SrAl2Y (Fm-3m)

This crystal was derived from SrMg2Y (Fm-3m) by replacing Mg by Al.

Method
Structure relaxed by r2SCAN in our DFT code. Relaxed separately: the hybrid HSE06 (our DFT code) and PBEsol (our DFT code).

Computing times, on virtual CPUs of a shared AMD EPYC server
Method | k-points | One run
r2SCAN (our DFT code) | 9×9×9 | 22 s on 1 CPU
PBEsol (our DFT code) | 9×9×9 | 12 s on 1 CPU
rMS-RPBEl (VASP) | 9×9×9 | not given
TPSS (VASP) | 9×9×9 | not given
HSE06 (our DFT code) | 7×7×7 | 30 s on 2 CPUs
One run is the wall time to compute the 4-atom cell from scratch, at fixed geometry with those k-points, plus any analysis of its bands, orbitals and charges, which differs between methods.

The plasma energy is the unscreened one, from the bands' slopes on the Fermi surface, which was sampled on a fine grid of its own, and not on the k-mesh. It is not the plasmon's energy, which is shifted by transitions between bands. Among metals that have been measured, Drude fits to optical data mostly come within 10% of such values for simple and noble metals. They are up to about 40% lower for transition metals and their compounds, and lower still for strongly correlated ones. The resistivity is only the part that phonons cause in a perfect, ordered crystal, by the Boltzmann equation with harmonic phonons and no thermal expansion. ABINIT's is scaled to our DFT code's PBEsol plasma energy. In tests, half of 74 compounds measured 1.1 to 2 times r2SCAN's value, or 1.2 to 2.1 times PBEsol's, in part from their defects. A quarter measured more, carbides often several times as much, and a few about a third less than was computed. HSE06 tends to make a metal's bands too wide and its moments too large, so a GGA is often nearer to measurement.

Properties
Formation energy (eV/atom): r2SCAN gives −0.209, HSE06 gives −0.209, PBEsol gives −0.191
Volume per atom (Å³): r2SCAN gives 26.57, HSE06 gives 26.49, PBEsol gives 25.51
Resistivity from phonons at 300 K (mean over directions), in μΩ cm: r2SCAN gives 30.8, PBEsol gives 36.5
Drude plasma energy (mean over directions), in eV: r2SCAN gives 4.50, PBEsol gives 4.26

It has no band gap in r2SCAN, and the states at the Fermi level are mainly Al p and Y d. It has none in HSE06 either.

Stability
At 0 K, r2SCAN finds no imaginary vibration in a supercell of 32 atoms.

Structure
Cubic, Fm-3m (No. 225), with a = 7.519 Å
Al 8c (1/4, 1/4, 1/4)
Sr 4a (0, 0, 0)
Y 4b (0, 0, 1/2)